Crystal record: YScTi (I4mm)

YScTi was modelled from YScZr (I4mm) by replacing Zr by Ti.

How was it computed?
Structure relaxed by PBEsol in our DFT code. Relaxed separately: the machine-learned potential SevenNet-l3i5.

Computing times, on virtual CPUs of a shared AMD EPYC server
Method | k-points | One run
PBEsol (our DFT code) | 10×10×10 | 20 s on 1 CPU
r2SCAN (our DFT code) | 10×10×10 | 37 s on 1 CPU
MS-PBEl (VASP) | 10×10×10 | not given
HSE06 (our DFT code) | 8×8×8 | 57 s on 2 CPUs
RPA@r2SCAN (VASP) | n/a | not given
SevenNet-l3i5 | n/a | under 1 s on 1 CPU
PBEsol+DMFT (w2dynamics) | 14×14×14 | not given
One run is the wall time to compute the 3-atom cell from scratch, at fixed geometry with those k-points, plus any analysis of its bands, orbitals and charges, which differs between methods. The RPA's time for a cell covers about twenty starts of its program, on the primitive cell and several k-meshes, which count as one run. DMFT's k-points and times are for primitive cells, which can have fewer atoms, and one run covers its bands and all the iterations of its loop.

A machine-learned potential finds that this structure, once disturbed, distorts and gains at least 55 meV per atom. The plasma energy is the unscreened one, from the bands' slopes on the Fermi surface, which was sampled on a fine grid of its own, and not on the k-mesh. It is not the plasmon's energy, which is shifted by transitions between bands. Among metals that have been measured, Drude fits to optical data mostly come within 10% of such values for simple and noble metals. They are up to about 40% lower for transition metals and their compounds, and lower still for strongly correlated ones. The mean over directions is a root mean square. The product ρλ of resistivity and mean free path follows from the Fermi surface alone, which was sampled on a fine grid of its own, and not on the k-mesh. It assumes one mean free path λ for all electrons, and gives neither ρ nor λ by itself. The smaller it is, the less resistivity a thin film's or wire's surfaces add. As a guide to real films it is rough: among metals that have been measured, fits to resistivity against thickness match it for some, and are larger for most, at times tenfold. The mean over directions is a harmonic one, and can be far from the value in any one direction: here the values in the basal plane and along c differ by a factor of up to 2.3.

Where are the atoms?
data_YScTi
_symmetry_space_group_name_H-M 'I4mm'
_symmetry_Int_Tables_number 107
_cell_length_a 3.212
_cell_length_b 3.212
_cell_length_c 13.524
_cell_angle_alpha 90
_cell_angle_beta 90
_cell_angle_gamma 90
loop_
_atom_site_label
_atom_site_fract_x
_atom_site_fract_y
_atom_site_fract_z
Sc1 0 0 0.6901
Y1 0 0 0.9948
Ti1 0 0 0.3328

What is known of its stability?
At 0 K, PBEsol finds no imaginary vibration at the zone centre, though SevenNet-l3i5 finds a vibration that is very soft or unstable. In PBEsol it is unstable against its elements. The RPA's numerical error is about 5 meV per atom in a crystal with a clear gap and 15 in one without, or at times three times that, so it doesn't resolve smaller differences. In RPA@r2SCAN (VASP), at the PBEsol geometry and so with some strain energy, this crystal's formation energy from the elements is 0.172 eV/atom.

What does the calculation predict?
Property | PBEsol | SevenNet-l3i5
Formation energy (eV/atom) | 0.167 | 0.164
Volume per atom (Å³) | 23.25 | 24.03
Drude plasma energy (mean over directions), in eV | 3.48 | n/a
Resistivity times mean free path, ρλ (mean over directions), in 10⁻¹⁶ Ω m² | 11.0 | n/a

It has no band gap in PBEsol, and the states at the Fermi level are mainly Ti d, Y d and Sc d. It has none in HSE06 either. Dynamical mean-field theory (PBEsol+DMFT in w2dynamics; U = 3.7 eV and J = 0.57 eV on Ti d) describes the paramagnet at 600 K. Such results depend on U and J. The paramagnet is a Fermi liquid. It has a mass enhancement of 1.1 and no large unscreened d moment.